Relaxed structures: Zr3Ni4Ge2Si2

One point defect at a time was put into Zr3Ni4Ge2Si2: Ni-on-Ge antisite; H interstitial. The perfect cell has 33 atoms. Its lattice was held, and the atoms relaxed.

Zr3Ni4Ge2Si2 (C2/m), relaxed in r2SCAN:
{"group": "C2/m", "cell": {"a": 7.509, "b": 12.827, "c": 3.872, "beta": 121.05}, "sites": [["Ge", "4i", 0.2001, 0.5, 0.2], ["Ni", "8j", 0.1983, 0.1812, 0.6982], ["Si", "4g", 0, 0.2134, 0], ["Zr", "2a", 0, 0, 0], ["Zr", "4h", 0, 0.3711, 0.5]]}

Zr3Ni4Ge2Si2 (started in C2/m), relaxed in PBEsol (doubtful: it relaxed to a cell whose proportions differ from the given one's by over 8%):
{"group": "Immm", "cell": {"a": 3.852, "b": 6.399, "c": 12.75}, "sites": [["Ge", "4h", 0, 0.2005, 0.5], ["Ni", "8l", 0, 0.3018, 0.3193], ["Si", "4i", 0, 0, 0.2136], ["Zr", "2a", 0, 0, 0], ["Zr", "4j", 0, 0.5, 0.1282]]}

A neutral Ni-on-Ge antisite in Zr3Ni4Ge2Si2 (C2/m), 33-atom cell, relaxed in r2SCAN:
33
Lattice="-1.9362 -3.2165 6.4135 1.9362 3.2165 6.4135 -7.7449 6.4331 0" pbc="T T T"
Zr -3.815 3.298 1.627
Ni -1.946 1.247 2.305
Ni -5.807 5.167 2.333
Si -0.017 -0.004 2.757
Si -5.789 3.216 3.654
Si -1.938 3.186 3.671
Ni -3.867 1.924 4.02
Ni -0.004 1.923 4.086
Ni -7.744 4.487 4.085
Ni -3.863 4.492 4.118
Zr -1.997 0.026 4.784
Zr -5.807 6.433 4.765
Ge -3.91 -1.234 6.414
Ni -3.855 1.235 6.414
Ge -0.02 1.282 6.414
Zr -5.696 3.16 6.414
Zr -2.008 3.167 6.414
Zr 1.89 3.24 6.414
Ge -7.731 5.113 6.414
Ge -3.841 5.193 6.414
Ge -3.876 7.766 6.414
Zr -1.997 0.026 8.043
Zr -5.807 6.433 8.062
Ni -0.004 1.923 8.741
Ni -7.744 4.487 8.742
Ni -3.863 4.492 8.709
Ni -3.867 1.924 8.807
Si -5.789 3.216 9.173
Si -1.938 3.186 9.156
Si -0.017 -0.004 10.07
Ni -1.946 1.247 10.522
Ni -5.807 5.167 10.494
Zr -3.815 3.298 11.2

A neutral Ni-on-Ge antisite in Zr3Ni4Ge2Si2 (C2/m), 33-atom cell, relaxed in PBEsol (doubtful: it relaxed to a cell whose proportions differ from the given one's by over 8%):
33
Lattice="-1.926 -3.1995 6.375 1.926 3.1995 6.375 -7.7039 6.3989 0" pbc="T T T"
Zr -3.796 3.278 1.611
Ni -1.935 1.24 2.285
Ni -5.775 5.14 2.314
Si -0.016 -0.005 2.743
Si -5.76 3.2 3.629
Si -1.929 3.168 3.65
Ni -3.849 1.912 4.007
Ni -0.004 1.914 4.068
Ni -7.705 4.461 4.067
Ni -3.841 4.466 4.101
Zr -5.776 6.401 4.748
Zr -1.987 0.024 4.762
Ge -3.89 -1.231 6.375
Ni -3.832 1.223 6.375
Ge -0.024 1.278 6.375
Zr -5.667 3.152 6.375
Zr -1.99 3.163 6.375
Zr 1.88 3.222 6.375
Ge -7.69 5.083 6.375
Ge -3.821 5.167 6.375
Ge -3.853 7.731 6.375
Zr -1.987 0.024 7.988
Zr -5.776 6.401 8.002
Ni -3.841 4.466 8.649
Ni -3.849 1.912 8.743
Ni -0.004 1.914 8.682
Ni -7.705 4.461 8.683
Si -5.76 3.2 9.121
Si -1.929 3.168 9.1
Si -0.016 -0.005 10.007
Ni -5.775 5.14 10.436
Ni -1.935 1.24 10.465
Zr -3.796 3.278 11.139

A neutral H interstitial in Zr3Ni4Ge2Si2 (C2/m), 33-atom cell, relaxed in r2SCAN:
34
Lattice="-1.9362 -3.2165 6.4135 1.9362 3.2165 6.4135 -7.7449 6.4331 0" pbc="T T T"
Zr -3.889 3.235 1.659
Ni -1.936 1.269 2.318
Ni -5.815 5.162 2.325
Si -0.002 0.005 2.756
Si -5.809 3.217 3.685
Si -1.97 3.213 3.657
Ni -3.878 1.939 4.105
Ni -7.74 4.494 4.105
Ni -3.877 4.492 4.108
Ni 0.001 1.961 4.154
Zr -1.936 0 4.779
Zr -5.806 6.42 4.774
H 0 3.217 5.246
Ge -3.867 1.312 6.429
Zr -5.809 3.217 6.422
Zr -1.91 3.22 6.422
Zr 1.91 3.213 6.422
Ge -7.75 5.121 6.429
Ge -3.865 5.144 6.421
Ge -3.88 7.722 6.421
Ge -3.875 -1.217 6.455
Ge 0.002 1.217 6.455
Zr -1.936 0 8.085
Zr -5.792 6.415 8.073
Ni 0 1.947 8.732
Ni -3.867 4.488 8.738
Ni -3.867 1.946 8.75
Ni -7.751 4.487 8.75
Si -5.809 3.217 9.162
Si -1.934 3.211 9.17
Si -7.711 6.437 10.07
Ni -5.804 5.158 10.521
Ni -1.937 1.256 10.568
Zr -3.875 3.23 11.187

A neutral H interstitial in Zr3Ni4Ge2Si2 (C2/m), 33-atom cell, relaxed in PBEsol (doubtful: it relaxed to a cell whose proportions differ from the given one's by over 8%):
34
Lattice="-1.926 -3.1995 6.375 1.926 3.1995 6.375 -7.7039 6.3989 0" pbc="T T T"
Zr -3.867 3.217 1.639
Ni -1.926 1.262 2.301
Ni -5.784 5.135 2.305
Si -0.002 0.003 2.742
Si -1.956 3.196 3.634
Si -5.778 3.199 3.659
Ni -3.857 1.931 4.085
Ni 0.001 1.947 4.124
Ni -7.699 4.468 4.085
Ni -3.855 4.467 4.087
Zr -1.926 0 4.759
Zr -5.775 6.386 4.754
H 0 3.199 5.254
Ge -3.854 -1.216 6.413
Ge 0.002 1.216 6.413
Ge -3.847 1.307 6.389
Zr -5.778 3.199 6.382
Zr -1.903 3.203 6.385
Zr 1.903 3.196 6.385
Ge -7.709 5.091 6.389
Ge -3.845 5.115 6.382
Ge -3.859 7.683 6.382
Zr -1.926 0 8.023
Zr -5.763 6.382 8.014
Ni -3.846 1.937 8.691
Ni 0 1.938 8.676
Ni -7.71 4.462 8.691
Ni -3.846 4.463 8.68
Si -5.778 3.199 9.108
Si -1.924 3.197 9.117
Si -7.674 6.402 10.009
Ni -1.927 1.253 10.499
Ni -5.775 5.131 10.462
Zr -3.855 3.212 11.129
